Relaxed structures: AlVC2

Biaxial strain was applied to AlVC2 in the (0001) plane. Positive strain is tensile. Indices refer to the conventional cell of the ordered crystal (P3m1). The atoms and the rest of the lattice relaxed, so that the only stress is the imposed one.

AlVC2 (P3m1), -1% biaxial strain in the (0001) plane, relaxed in PBE (VASP):
{"group": "P3m1", "cell": {"a": 3.345, "c": 9.309}, "sites": [["Al", "1a", 0, 0, 0.0545], ["Al", "1b", "1/3", "2/3", 0.8042], ["C", "1a", 0, 0, 0.2804], ["C", "1b", "1/3", "2/3", 0.0341], ["C", "1b", "1/3", "2/3", 0.5057], ["C", "1c", "2/3", "1/3", 0.7491], ["V", "1b", "1/3", "2/3", 0.2686], ["V", "1c", "2/3", "1/3", 0.5514]]}

AlVC2 (P3m1), +1% biaxial strain in the (0001) plane, relaxed in PBE (VASP):
{"group": "P3m1", "cell": {"a": 3.413, "c": 9.136}, "sites": [["Al", "1a", 0, 0, 0.053], ["Al", "1b", "1/3", "2/3", 0.7982], ["C", "1a", 0, 0, 0.2829], ["C", "1b", "1/3", "2/3", 0.0346], ["C", "1b", "1/3", "2/3", 0.5114], ["C", "1c", "2/3", "1/3", 0.7502], ["V", "1b", "1/3", "2/3", 0.2695], ["V", "1c", "2/3", "1/3", 0.5483]]}

AlVC2 (P3m1), +2% biaxial strain in the (0001) plane, relaxed in PBE (VASP):
{"group": "P3m1", "cell": {"a": 3.447, "c": 9.041}, "sites": [["Al", "1a", 0, 0, 0.0523], ["Al", "1b", "1/3", "2/3", 0.7949], ["C", "1a", 0, 0, 0.2844], ["C", "1b", "1/3", "2/3", 0.0347], ["C", "1b", "1/3", "2/3", 0.514], ["C", "1c", "2/3", "1/3", 0.7509], ["V", "1b", "1/3", "2/3", 0.2703], ["V", "1c", "2/3", "1/3", 0.5467]]}

AlVC2 (P3m1), +2% biaxial strain in the (0001) plane, other dimensions held, relaxed in PBE (VASP):
{"group": "P3m1", "cell": {"a": 3.447, "c": 9.225}, "sites": [["Al", "1a", 0, 0, 0.054], ["Al", "1b", "1/3", "2/3", 0.7984], ["C", "1a", 0, 0, 0.2817], ["C", "1b", "1/3", "2/3", 0.0347], ["C", "1b", "1/3", "2/3", 0.511], ["C", "1c", "2/3", "1/3", 0.7496], ["V", "1b", "1/3", "2/3", 0.2695], ["V", "1c", "2/3", "1/3", 0.5491]]}
